Crystal record: Sr3TlMnO6 (C2/c)

The starting structure is that of Sr3InNiO6 (R-3c), with Ni replaced by Mn, and In replaced by Tl.

Method
VASP relaxed the atoms and the lattice in PBE+U, with PBE PAW potentials (O, Mn_pv, Sr_sv, Tl_d), a 520 eV cutoff, Gaussian smearing of 0.05 eV, U = 3.9 eV on Mn d and 3×3×3 k-points along the computed cell's own vectors. r2SCAN was run once at that geometry, with no U, from the same starting spins. The spins are collinear and spin–orbit coupling is left out, so no moment has an orbital part. An atom's moment is the part within a sphere round it, so the atoms' moments needn't add up to the cell's. In a test, such moments on V to Ni lay typically 0.2 to 0.4 μB from measured ordered moments. In a test, a search of spin orders like the one below ended with antiparallel spins for three in four known antiferromagnets, and with parallel ones for seven in eight ferromagnets.

Computing times, on virtual CPUs of a shared Intel Xeon server
Method | k-points | Work | Runs | Total CPU time
PBE+U (VASP) | 3×3×3 | 1 cell of 22 atoms, relaxed | 16 | 4.3 h
r2SCAN (VASP) | 3×3×3 | 1 cell of 22 atoms, fixed geometry | 1 | 46 min
A total includes any relaxation, mostly from another method's geometry, and further runs for band edges, spin states, other properties or references, whose cells and meshes can differ.

The PBE+U formation energy is against the pure elements, each relaxed by the same method but with no U on Mn. It includes the fitted corrections of Wang et al. (2021) that the Materials Project uses: −0.687 eV for each O and −1.668 eV for each Mn. In a test on known compounds, such values lay typically 0.05 eV per atom from measured enthalpies, and over 0.18 in one case of ten. It doesn't show whether the crystal is stable against other compounds.

Structure
The crystal is monoclinic, C2/c (No. 15), with a = 9.356 Å, b = 9.800 Å, c = 7.106 Å, β = 91.0°. These and the sites are of the conventional cell, and the computed one has 22 atoms.

Element | Site | Position | Spin moment in PBE+U (μB) | Spin moment in r2SCAN (μB)
O | 8f | 0.2754, 0.3254, 0.3002 | 0.06 | 0.08
O | 8f | 0.3707, 0.0888, 0.0806 | −0.02 | −0.01
O | 8f | 0.0723, 0.1511, 0.0578 | −0.03 | −0.01
Mn | 4c | 1/4, 1/4, 0 | 3.84 | 3.70
Sr | 8f | 0.1819, 0.0686, 0.3823 | 0.00 | 0.00
Sr | 4e | 0, 0.3864, 1/4 | 0.00 | 0.00
Tl | 4e | 0, 0.2438, 3/4 | 0.01 | 0.01

Results
Property | Method and value
Net spin moment of the 22-atom cell | PBE+U gives 8.00 μB, r2SCAN gives 8.00 μB
Formation energy | PBE+U gives −2.451 eV/atom
Volume | PBE+U gives 14.80 Å³ per atom

In PBE+U the state given has parallel spins, and a gap at the computed k-points. Its spins started with sizes of 5 μB on Mn. The crystal was first relaxed from a start with parallel spins, and one other pattern of signs was then tried at that geometry. The first state was taken further. The other had antiparallel spins that cancel, and lay 5 meV per atom of Mn above it. So small a difference leaves the true order open. While the symmetry was kept, the lowest of these states had partly filled d levels and no gap. So it was relaxed again with no symmetry, which lets the d orbitals fill otherwise. That lowered it by 33 meV per atom, and gave the structure and values here. The orders weren't compared again. Any distortions of under 0.02 Å were then averaged out. The crystal started in the space group R-3c and ended in C2/c. That change may belong to this one state at 0 K, and need not be seen in a sample.